Relaxed structures: MgSnO3

The outermost plane of Mg on both faces of a (0001) film of MgSnO3 was replaced by Ca, Zn or Cd. The film has 20 atoms in its cell. They relaxed, at the in-plane lattice that an earlier step gave it.

A (0001) film of MgSnO3, about 10 Å thick, relaxed in PBE (Quantum ESPRESSO):
20
Lattice="5.3296 0 0 -2.6648 4.6156 0 0 0 21.85" pbc="T T F"
Mg 2.665 1.539 7.107
O 0.768 1.61 7.361
O -1.654 3.146 7.361
O 0.887 4.475 7.361
Sn 0 0 8.326
Sn 0 3.077 8.667
O -0.798 1.432 9.692
O 1.824 3.208 9.692
O -1.026 4.591 9.692
Mg 2.665 1.539 10.603
Mg 0 0 11.247
O 3.463 0.107 12.158
O 1.026 1.563 12.158
O 3.506 2.946 12.158
Sn 0 3.077 13.183
Sn 2.665 1.539 13.524
O -0.887 1.679 14.489
O 1.654 3.008 14.489
O -0.768 4.544 14.489
Mg 0 0 14.743

A (0001) film of MgSnO3, about 10 Å thick, with Ca for the outermost Mg, relaxed in PBE (Quantum ESPRESSO):
20
Lattice="5.3296 0 0 -2.6648 4.6156 0 0 0 20.6501" pbc="T T F"
Ca 2.665 1.539 5.986
O 0.644 1.601 6.701
O -1.601 3.257 6.701
O 0.956 4.373 6.701
Sn 0 0 7.757
Sn 0 3.077 8.052
O -0.798 1.439 9.094
O 1.818 3.205 9.094
O -1.02 4.587 9.094
Mg 2.665 1.539 9.969
Mg 0 0 10.681
O 3.463 0.1 11.556
O 1.02 1.567 11.556
O 3.512 2.949 11.556
Sn 0 3.077 12.598
Sn 2.665 1.539 12.893
O -0.956 1.781 13.949
O 1.601 2.897 13.949
O -0.644 4.553 13.949
Ca 0 0 14.664

A (0001) film of MgSnO3, about 10 Å thick, with Zn for the outermost Mg, relaxed in PBE (Quantum ESPRESSO):
20
Lattice="5.3296 0 0 -2.6648 4.6156 0 0 0 20.6501" pbc="T T F"
Zn 2.665 1.539 6.581
O 0.772 1.618 6.764
O -1.65 3.138 6.764
O 0.878 4.475 6.764
Sn 0 0 7.721
Sn 0 3.077 8.086
O -0.789 1.428 9.1
O 1.822 3.218 9.1
O -1.033 4.585 9.1
Mg 2.665 1.539 9.996
Mg 0 0 10.654
O 3.454 0.11 11.55
O 1.033 1.569 11.55
O 3.507 2.936 11.55
Sn 0 3.077 12.564
Sn 2.665 1.539 12.929
O -0.878 1.679 13.887
O 1.65 3.016 13.887
O -0.772 4.536 13.887
Zn 0 0 14.069

A (0001) film of MgSnO3, about 10 Å thick, with Cd for the outermost Mg, relaxed in PBE (Quantum ESPRESSO):
20
Lattice="5.3296 0 0 -2.6648 4.6156 0 0 0 20.6501" pbc="T T F"
Cd 2.665 1.539 6.237
O 0.612 1.611 6.698
O -1.576 3.28 6.698
O 0.964 4.34 6.698
Sn 0 0 7.743
Sn 0 3.077 8.067
O -0.802 1.435 9.094
O 1.824 3.203 9.094
O -1.021 4.593 9.094
Mg 2.665 1.539 9.98
Mg 0 0 10.67
O 3.467 0.104 11.556
O 1.021 1.561 11.556
O 3.506 2.951 11.556
Sn 0 3.077 12.584
Sn 2.665 1.539 12.907
O -0.964 1.814 13.952
O 1.576 2.874 13.952
O -0.612 4.543 13.952
Cd 0 0 14.413
